Zr6Ta3Ir2Rh (Cmmm)

This crystal was derived from Zr2TaRh (P4/mmm) by replacing 66.7% of the Rh by Ir in an ordered pattern.

The DFT code relaxed the cell in r2SCAN, with the DFT code's soft PAW datasets, plane waves to 500 eV, Gaussian smearing of 0.1 eV. A copy was also relaxed with PBEsol and the machine-learned potential PET-MAD-S 1.6.

Computing times, on virtual CPUs of a shared AMD EPYC server
Method | k-points | One run
r2SCAN | 7×5×7 | 2.2 min on 1 CPU
PBEsol | 7×5×7 | 67 s on 1 CPU
PET-MAD-S 1.6 | n/a | under 1 s on 1 CPU
One run is the wall time to compute the 12-atom cell from scratch, at fixed geometry with those k-points, plus any analysis of its bands, orbitals and charges, which differs between methods.

The density of states is a broadened average over interpolated bands, and can be 20% or more from the value at the Fermi level itself.

The crystal is orthorhombic (Cmmm). Its primitive cell in extended XYZ format, in Å:
12
Lattice="-3.3046 -3.3046 0 0 0 -6.9575 6.606 -3.3013 0" pbc="T T T"
Zr 3.298 -6.603 -5.112
Zr 3.306 -3.306 -5.112
Zr -0.001 -3.304 -5.111
Zr 3.298 -6.603 -1.845
Zr 3.306 -3.306 -1.845
Zr -0.001 -3.304 -1.846
Ir -1.64 -1.664 -3.479
Ir 1.638 -4.943 -3.479
Rh 1.651 -1.651 -3.479
Ta -1.648 -1.657 0
Ta 1.646 -4.95 0
Ta 1.651 -1.651 0

Property | Method and value
Formation energy (eV/atom) | r2SCAN gives −0.424, PBEsol gives −0.390, PET-MAD-S 1.6 gives −0.404
Volume per atom (Å³) | r2SCAN gives 18.98, PBEsol gives 18.43, PET-MAD-S 1.6 gives 19.02
Density of states within 0.4 eV of E_F (states/eV per atom) | r2SCAN gives 0.84, PBEsol gives 0.90

It has no band gap in r2SCAN, and the states at the Fermi level are mainly Zr d and Ta d.

At 0 K, r2SCAN finds it unstable, with imaginary vibration at the zone centre (down to 32i cm⁻¹). Its r2SCAN energy of mixing from Zr2TaRh and Zr2TaIr in the P4/mmm structure is −5 meV/atom.